Cubic Ba4Sr4CuAg3Sb4 from first principles

Ba4Sr4CuAg3Sb4 was derived from BaSrAgSb (F-43m) by replacing 25% of the Ag by Cu in an ordered pattern.

Structure relaxed by r2SCAN in the program VASP. Also run on that structure: the hybrid HSE06 (VASP) and the hybrid revPBE0 (VASP). Relaxed separately: PBEsol (GPAW).

Computing times, on virtual CPUs of a shared Intel Xeon server
Method | k-points | One run
r2SCAN (VASP) | 3×3×3 | not given
PBEsol (GPAW) | 3×3×3 | 5.7 min on 2 CPUs
r2SCAN+rVV10 (VASP) | 3×3×3 | not given
revPBE0 (VASP) | 2×2×2 | not given
HSE06 (VASP) | 2×2×2 | not given
One run is the wall time to compute the 16-atom cell from scratch, at fixed geometry with those k-points, plus any analysis of its bands, orbitals and charges, which differs between methods.

The revPBE0 k-mesh misses a band edge, which was reached by a step of 0.28 eV along the r2SCAN bands. Spin-orbit coupling is left out of the properties listed below, though the crystal holds Sb. Optical values are for the mean permittivity over polarisations, from direct transitions, broadened by 0.1 eV or more, and lack excitons, local fields and phonons. They have a k-mesh of their own (4×4×4), which can leave them a few per cent off. For HSE06 and revPBE0 they come from the transitions of r2SCAN, all moved by the difference between the direct gaps, which can jump by a few tenths of an eV where that gap changes its k-point or its bands. The onset of absorption is not the band gap. In tests on known crystals, it was typically 23% too low in PBEsol and 8% too low in r2SCAN, but 9% too high with the hybrid HSE06. In tests on known crystals, the index and extinction at 193 nm were typically 0.1 off, and at times 0.6. A method whose gap is too narrow can find absorption in a crystal that is really transparent at that wavelength. revPBE0 is a global hybrid on revPBE. revPBE0 typically makes a semiconductor's gap 0.6 eV too wide.

{"space_group": "P-43m (No. 215)", "abc_angstrom": [8.127, 8.127, 8.127], "angles": [90, 90, 90], "sites": [["Sr", "4e", 0.25, 0.25, 0.75], ["Cu", "1a", 0, 0, 0], ["Ag", "3c", 0, 0.5, 0.5], ["Sb", "1b", 0.5, 0.5, 0.5], ["Sb", "3d", 0, 0, 0.5], ["Ba", "4e", 0.2483, 0.2483, 0.2483]]}

Property | r2SCAN | HSE06 | PBEsol | revPBE0
Band gap (eV) | 0.36 | 0.44 | 0.11 | 1.09
Formation energy (eV/atom) | −0.781 | n/a | −0.645 | n/a
Volume per atom (Å³) | 33.55 | n/a | 32.05 | n/a
Onset of strong absorption (10 per μm), in eV | 0.73 | 0.89 | 0.49 | 1.46
Reflectance at 589 nm (%) | 36.2 | 35.2 | 41.8 | 78.1
Refractive index at 589 nm | 2.90 | 2.83 | 3.39 | 1.01
Extinction coefficient at 193 nm | 1.39 | 1.69 | 1.61 | 2.03

In r2SCAN the gap is indirect; the valence edge is mainly Sb p and Ag s; the conduction edge is mainly Sr d, Ba d and Ag p.